Relaxed structures: Rh3Sn

Films of Rh3Sn with (10-10) faces were cut to different thicknesses. Each has the bulk's composition, and bare surfaces. The in-plane lattice was held at the bulk's, and all atoms relaxed.

Rh3Sn (P63/mmc), relaxed in r2SCAN+SOC:
{"group": "P6_3/mmc", "cell": {"a": 5.593, "c": 4.464}, "sites": [["Rh", "6h", 0.163, 0.3259, 0.25], ["Sn", "2d", "1/3", "2/3", 0.75]]}

The (10-10) surface of Rh3Sn (P63/mmc), 4.8 Å film, relaxed in r2SCAN:
8
Lattice="5.593 0 0 0 4.4635 0 0 0 16.214" pbc="T T F"
Sn 0 1.116 6.508
Rh 2.796 1.116 6.766
Rh 1.398 3.348 7.271
Rh 4.195 3.348 7.271
Rh 1.398 1.116 8.943
Rh 4.195 1.116 8.943
Rh 2.796 3.348 9.447
Sn 0 3.348 9.706

The (10-10) surface of Rh3Sn (P63/mmc), 4.8 Å film, relaxed in PBEsol:
8
Lattice="5.5669 0 0 0 4.441 0 0 0 16.214" pbc="T T F"
Sn 0 1.11 6.512
Rh 2.783 1.11 6.781
Rh 1.391 3.331 7.267
Rh 4.176 3.331 7.267
Rh 1.391 1.11 8.947
Rh 4.176 1.11 8.947
Rh 2.783 3.331 9.433
Sn 0 3.331 9.702

The (10-10) surface of Rh3Sn (P63/mmc), 4.8 Å film, relaxed in r2SCAN+SOC:
8
Lattice="5.5934 0 0 0 4.4647 0 0 0 16.214" pbc="T T F"
Sn 0 1.116 6.509
Rh 2.797 1.116 6.767
Rh 1.397 3.349 7.269
Rh 4.197 3.349 7.269
Rh 1.397 1.116 8.945
Rh 4.197 1.116 8.945
Rh 2.797 3.349 9.447
Sn 0 3.349 9.705

The (10-10) surface of Rh3Sn (P63/mmc), 9.6 Å film, relaxed in r2SCAN:
16
Lattice="5.593 0 0 0 4.4635 0 0 0 21.0349" pbc="T T F"
Sn 0 1.116 6.506
Rh 2.796 1.116 6.717
Rh 1.414 3.348 7.308
Rh 4.179 3.348 7.308
Rh 1.418 1.116 8.938
Rh 4.175 1.116 8.938
Sn 0 3.348 9.69
Rh 2.796 3.348 9.658
Sn 2.796 1.116 11.345
Rh 0 1.116 11.377
Rh 1.379 3.348 12.097
Rh 4.214 3.348 12.097
Rh 1.382 1.116 13.727
Rh 4.211 1.116 13.727
Rh 0 3.348 14.318
Sn 2.796 3.348 14.529

The (10-10) surface of Rh3Sn (P63/mmc), 9.6 Å film, relaxed in PBEsol:
16
Lattice="5.5669 0 0 0 4.441 0 0 0 21.0349" pbc="T T F"
Sn 0 1.11 6.52
Rh 2.783 1.11 6.738
Rh 1.412 3.331 7.318
Rh 4.155 3.331 7.318
Rh 1.409 1.11 8.946
Rh 4.158 1.11 8.946
Sn 0 3.331 9.694
Rh 2.783 3.331 9.657
Sn 2.783 1.11 11.341
Rh 0 1.11 11.378
Rh 1.374 3.331 12.089
Rh 4.193 3.331 12.089
Rh 1.372 1.11 13.717
Rh 4.195 1.11 13.717
Rh 0 3.331 14.296
Sn 2.783 3.331 14.515

The (10-10) surface of Rh3Sn (P63/mmc), 9.6 Å film, relaxed in r2SCAN+SOC:
16
Lattice="5.5934 0 0 0 4.4647 0 0 0 21.0349" pbc="T T F"
Sn 0 1.116 6.507
Rh 2.797 1.116 6.716
Rh 1.414 3.349 7.309
Rh 4.179 3.349 7.309
Rh 1.417 1.116 8.938
Rh 4.176 1.116 8.938
Sn 0 3.349 9.69
Rh 2.797 3.349 9.658
Sn 2.797 1.116 11.345
Rh 0 1.116 11.377
Rh 1.38 3.349 12.097
Rh 4.214 3.349 12.097
Rh 1.383 1.116 13.726
Rh 4.211 1.116 13.726
Rh 0 3.349 14.319
Sn 2.797 3.349 14.528

The (10-10) surface of Rh3Sn (P63/mmc), 14.5 Å film, relaxed in r2SCAN:
24
Lattice="5.593 0 0 0 4.4635 0 0 0 25.8559" pbc="T T F"
Sn 0 1.116 6.485
Rh 2.796 1.116 6.703
Rh 1.414 3.348 7.302
Rh 4.179 3.348 7.302
Rh 1.416 1.116 8.911
Rh 4.177 1.116 8.911
Rh 2.796 3.348 9.635
Sn 0 3.348 9.701
Sn 2.796 1.116 11.325
Rh 0 1.116 11.376
Rh 1.379 3.348 12.108
Rh 4.214 3.348 12.108
Rh 1.379 1.116 13.748
Rh 4.214 1.116 13.748
Rh 0 3.348 14.48
Sn 2.796 3.348 14.531
Sn 0 1.116 16.154
Rh 2.796 1.116 16.221
Rh 1.416 3.348 16.945
Rh 4.177 3.348 16.945
Rh 1.414 1.116 18.554
Rh 4.179 1.116 18.554
Rh 2.796 3.348 19.153
Sn 0 3.348 19.371

The (10-10) surface of Rh3Sn (P63/mmc), 14.5 Å film, relaxed in PBEsol:
24
Lattice="5.5669 0 0 0 4.441 0 0 0 25.8559" pbc="T T F"
Sn 0 1.11 6.506
Rh 2.783 1.11 6.735
Rh 1.411 3.331 7.323
Rh 4.156 3.331 7.323
Rh 1.407 1.11 8.93
Rh 4.16 1.11 8.93
Rh 2.783 3.331 9.648
Sn 0 3.331 9.715
Sn 2.783 1.11 11.331
Rh 0 1.11 11.385
Rh 1.371 3.331 12.114
Rh 4.196 3.331 12.114
Rh 1.371 1.11 13.742
Rh 4.196 1.11 13.742
Rh 0 3.331 14.471
Sn 2.783 3.331 14.525
Sn 0 1.11 16.141
Rh 2.783 1.11 16.208
Rh 1.407 3.331 16.926
Rh 4.16 3.331 16.926
Rh 1.411 1.11 18.533
Rh 4.156 1.11 18.533
Rh 2.783 3.331 19.121
Sn 0 3.331 19.35

The (10-10) surface of Rh3Sn (P63/mmc), 14.5 Å film, relaxed in r2SCAN+SOC:
24
Lattice="5.5934 0 0 0 4.4647 0 0 0 25.8559" pbc="T T F"
Sn 0 1.116 6.487
Rh 2.797 1.116 6.702
Rh 1.414 3.349 7.302
Rh 4.179 3.349 7.302
Rh 1.415 1.116 8.912
Rh 4.179 1.116 8.912
Rh 2.797 3.349 9.635
Sn 0 3.349 9.703
Sn 2.797 1.116 11.324
Rh 0 1.116 11.377
Rh 1.38 3.349 12.108
Rh 4.214 3.349 12.108
Rh 1.38 1.116 13.748
Rh 4.214 1.116 13.748
Rh 0 3.349 14.479
Sn 2.797 3.349 14.532
Sn 0 1.116 16.153
Rh 2.797 1.116 16.22
Rh 1.415 3.349 16.944
Rh 4.179 3.349 16.944
Rh 1.414 1.116 18.554
Rh 4.179 1.116 18.554
Rh 2.797 3.349 19.154
Sn 0 3.349 19.369
